Relaxed structures: EuFe4P12

In EuFe4P12, one Fe atom in 8 was replaced by Cr, Mn or Co. All runs used one cell of 34 atoms, in which the atoms and the lattice relaxed.

EuFe4P12 (Im-3), spin-polarized, relaxed in PBEsol:
{"group": "Im-3", "cell": {"a": 7.717}, "sites": [["Eu", "2a", 0, 0, 0], ["Fe", "8c", 0.25, 0.25, 0.25], ["P", "24g", 0, 0.152, 0.352]]}

Cr substituting for Fe in EuFe4P12 (Im-3), 1 in 8, spin-polarized, relaxed in PBEsol:
{"group": "R-3", "cell": {"a": 10.988, "c": 13.398}, "sites": [["Cr", "3a", 0, 0, 0], ["Eu", "6c", 0, 0, 0.253], ["Fe", "3b", 0, 0, 0.5], ["Fe", "9d", 0, 0.5, 0.5], ["Fe", "9e", 0, 0.5, 0], ["P", "18f", 0.0148, 0.8315, 0.5819], ["P", "18f", 0.019, 0.8251, 0.0856], ["P", "18f", 0.0472, 0.4481, 0.8503], ["P", "18f", 0.0504, 0.4491, 0.3505]]}

Mn substituting for Fe in EuFe4P12 (Im-3), 1 in 8, spin-polarized, relaxed in PBEsol:
{"group": "R-3", "cell": {"a": 10.956, "c": 13.384}, "sites": [["Eu", "6c", 0, 0, 0.2511], ["Fe", "3b", 0, 0, 0.5], ["Fe", "9d", 0, 0.5, 0.5], ["Fe", "9e", 0, 0.5, 0], ["Mn", "3a", 0, 0, 0], ["P", "18f", 0.0155, 0.8319, 0.582], ["P", "18f", 0.0177, 0.8278, 0.0846], ["P", "18f", 0.0475, 0.4479, 0.8503], ["P", "18f", 0.0495, 0.4487, 0.3502]]}

Co substituting for Fe in EuFe4P12 (Im-3), 1 in 8, spin-polarized, relaxed in PBEsol:
{"group": "R-3", "cell": {"a": 10.903, "c": 13.372}, "sites": [["Co", "3b", 0, 0, 0.5], ["Eu", "6c", 0, 0, 0.2488], ["Fe", "3a", 0, 0, 0], ["Fe", "9d", 0, 0.5, 0.5], ["Fe", "9e", 0, 0.5, 0], ["P", "18f", 0.016, 0.185, 0.583], ["P", "18f", 0.0161, 0.1839, 0.082], ["P", "18f", 0.048, 0.6001, 0.85], ["P", "18f", 0.0483, 0.5999, 0.3502]]}
